Monoclinic Ge3Hf3N8 from first principles

Ge3Hf3N8 was derived from Ge3Si3N8 (C2; itself made from Si3N4 by substitution) by replacing Si by Hf.

Method
Quantum ESPRESSO relaxed the cell in LDA, with GBRV 1.5 ultrasoft LDA pseudopotentials, cutoffs of 45 Ry for the orbitals and 360 Ry for the density, and Gaussian smearing of 0.02 eV. That geometry also served for the hybrid HSE06@PBE (GPAW). A copy was also relaxed with the machine-learned potential PET-MAD-S 1.6+D3(BJ).

Computing times, on virtual CPUs of a shared server
Method | k-points | One run
LDA (Quantum ESPRESSO) | 6×6×6 | 5.4 min on 8 CPUs
LAK (VASP) | 6×6×6 | not given
HSE06@PBE (GPAW) | 3×3×3 | not given
PET-MAD-S 1.6+D3(BJ) | n/a | under 1 s on 1 CPU
One run is the wall time to compute the 14-atom cell from scratch, at fixed geometry with those k-points, plus any analysis of its bands, orbitals and charges, which differs between methods.

Structure
The crystal is monoclinic (C2). Its primitive cell in extended XYZ format, in Å:
14
Lattice="-3.7481 3.375 -3.2829 3.7481 3.375 -3.2829 0 -6.8162 -0.0493" pbc="T T T"
N 1.635 -0.171 -5.016
N 0.224 -2.04 -3.43
N 3.512 1.651 -3.299
N 3.512 -1.718 -3.317
N -1.767 0.083 -1.856
N -1.767 -0.149 -4.759
N 0.224 1.973 -3.185
N 1.635 0.104 -1.599
Hf -0.402 -0.033 -3.308
Hf -0.01 2.959 -4.927
Hf -0.01 -3.025 -1.688
Ge 1.898 -1.845 -4.205
Ge 1.898 1.779 -2.41
Ge -3.087 3.375 -3.283

Stability
At 0 K, PET-MAD-S 1.6+D3(BJ) finds no imaginary vibration at the zone centre.

Properties
Method | Band gap (eV) | Formation energy (eV/atom) | Volume per atom (Å³) | Bulk modulus (GPa)
LDA | 1.65 | −1.034 | 12.07 | n/a
HSE06@PBE | 2.92 | n/a | n/a | n/a
PET-MAD-S 1.6+D3(BJ) | n/a | −0.957 | 12.27 | 154

In LDA the gap is direct; the valence edge is mainly N p; the conduction edge is mainly Hf d.